Computed properties of CuBS2 (Amm2)

This crystal was derived from AgBS2 (Pmc21; itself made from GeSe by substitution) by replacing Ag by Cu.

How was it computed?
We optimised the atoms and lattice with plane-wave rev-vdW-DF2 in VASP, keeping the symmetry.

Computing times, on virtual CPUs of a shared server
Method | k-points | One run
rev-vdW-DF2 (VASP) | 12×9×3 | 6.1 min on 2 CPUs
One run is the wall time to compute the 8-atom cell from scratch, at fixed geometry with those k-points, plus any analysis of its bands, orbitals and charges, which differs between methods.

A machine-learned potential finds that this structure, once disturbed, distorts and gains at least 98 meV per atom. The density of states is a broadened average over interpolated bands, and can be 20% or more from the value at the Fermi level itself. The formation energy's elemental references include the S8 molecule.

Where are the atoms?
The crystal is orthorhombic (Amm2). Its 8-atom cell in extended XYZ format, in Å:
8
Lattice="3.0944 0 0 0 3.5616 0 0 0 11.409" pbc="T T T"
B 1.547 2.671 9.356
B 1.547 0.89 3.651
S 0 2.671 10.362
S 1.547 0.89 1.849
S 1.547 2.671 7.554
S 0 0.89 4.657
Cu 0 2.671 1.251
Cu 0 0.89 6.956

What does the calculation predict?
Property | rev-vdW-DF2
Formation energy (eV/atom) | −0.299
Volume per atom (Å³) | 15.72
Density of states within 0.4 eV of E_F (states/eV per atom) | 0.15

It has no band gap in rev-vdW-DF2, and the states at the Fermi level are mainly S p, Cu d and B p.

What has been measured?
A sample of this composition has been made, with a cell that fits I-42d (Kajiki et al., 2007).